Relaxed structures: In2GaAlO6

Biaxial strain was applied to In2GaAlO6 in the (0001) plane. Positive strain is tensile. The atoms and the rest of the lattice relaxed, so that the only stress is the imposed one.

In2GaAlO6 (P-6m2), +0.8% biaxial strain in the (0001) plane, relaxed in r2SCAN (VASP):
{"group": "P-6m2", "cell": {"a": 3.319, "c": 11.886}, "sites": [["Al", "1a", 0, 0, 0], ["Ga", "1d", "1/3", "2/3", 0.5], ["In", "2i", "2/3", "1/3", 0.2456], ["O", "1e", "2/3", "1/3", 0], ["O", "1f", "2/3", "1/3", 0.5], ["O", "2g", 0, 0, 0.1565], ["O", "2h", "1/3", "2/3", 0.3347]]}

In2GaAlO6 (P-6m2), +0.8% biaxial strain in the (0001) plane, relaxed in PBEsol (VASP):
{"group": "P-6m2", "cell": {"a": 3.32, "c": 11.897}, "sites": [["Al", "1a", 0, 0, 0], ["Ga", "1d", "1/3", "2/3", 0.5], ["In", "2i", "2/3", "1/3", 0.246], ["O", "1e", "2/3", "1/3", 0], ["O", "1f", "2/3", "1/3", 0.5], ["O", "2g", 0, 0, 0.157], ["O", "2h", "1/3", "2/3", 0.3348]]}

In2GaAlO6 (P-6m2), +1.6% biaxial strain in the (0001) plane, relaxed in r2SCAN (VASP):
{"group": "P-6m2", "cell": {"a": 3.346, "c": 11.797}, "sites": [["Al", "1a", 0, 0, 0], ["Ga", "1d", "1/3", "2/3", 0.5], ["In", "2i", "2/3", "1/3", 0.2456], ["O", "1e", "2/3", "1/3", 0], ["O", "1f", "2/3", "1/3", 0.5], ["O", "2g", 0, 0, 0.1571], ["O", "2h", "1/3", "2/3", 0.3341]]}

In2GaAlO6 (P-6m2), +1.6% biaxial strain in the (0001) plane, relaxed in PBEsol (VASP):
{"group": "P-6m2", "cell": {"a": 3.346, "c": 11.807}, "sites": [["Al", "1a", 0, 0, 0], ["Ga", "1d", "1/3", "2/3", 0.5], ["In", "2i", "2/3", "1/3", 0.246], ["O", "1e", "2/3", "1/3", 0], ["O", "1f", "2/3", "1/3", 0.5], ["O", "2g", 0, 0, 0.1576], ["O", "2h", "1/3", "2/3", 0.3342]]}

In2GaAlO6 (P-6m2), +2.4% biaxial strain in the (0001) plane, relaxed in r2SCAN (VASP):
{"group": "P-6m2", "cell": {"a": 3.372, "c": 11.708}, "sites": [["Al", "1a", 0, 0, 0], ["Ga", "1d", "1/3", "2/3", 0.5], ["In", "2i", "2/3", "1/3", 0.2457], ["O", "1e", "2/3", "1/3", 0], ["O", "1f", "2/3", "1/3", 0.5], ["O", "2g", 0, 0, 0.1577], ["O", "2h", "1/3", "2/3", 0.3335]]}

In2GaAlO6 (P-6m2), +2.4% biaxial strain in the (0001) plane, other dimensions held, relaxed in r2SCAN (VASP):
{"group": "P-6m2", "cell": {"a": 3.372, "c": 11.974}, "sites": [["Al", "1a", 0, 0, 0], ["Ga", "1d", "1/3", "2/3", 0.5], ["In", "2i", "2/3", "1/3", 0.2455], ["O", "1e", "2/3", "1/3", 0], ["O", "1f", "2/3", "1/3", 0.5], ["O", "2g", 0, 0, 0.1568], ["O", "2h", "1/3", "2/3", 0.3341]]}

In2GaAlO6 (P-6m2), +2.4% biaxial strain in the (0001) plane, other dimensions held, relaxed in PBEsol (VASP):
{"group": "P-6m2", "cell": {"a": 3.372, "c": 11.985}, "sites": [["Al", "1a", 0, 0, 0], ["Ga", "1d", "1/3", "2/3", 0.5], ["In", "2i", "2/3", "1/3", 0.2459], ["O", "1e", "2/3", "1/3", 0], ["O", "1f", "2/3", "1/3", 0.5], ["O", "2g", 0, 0, 0.1573], ["O", "2h", "1/3", "2/3", 0.3342]]}
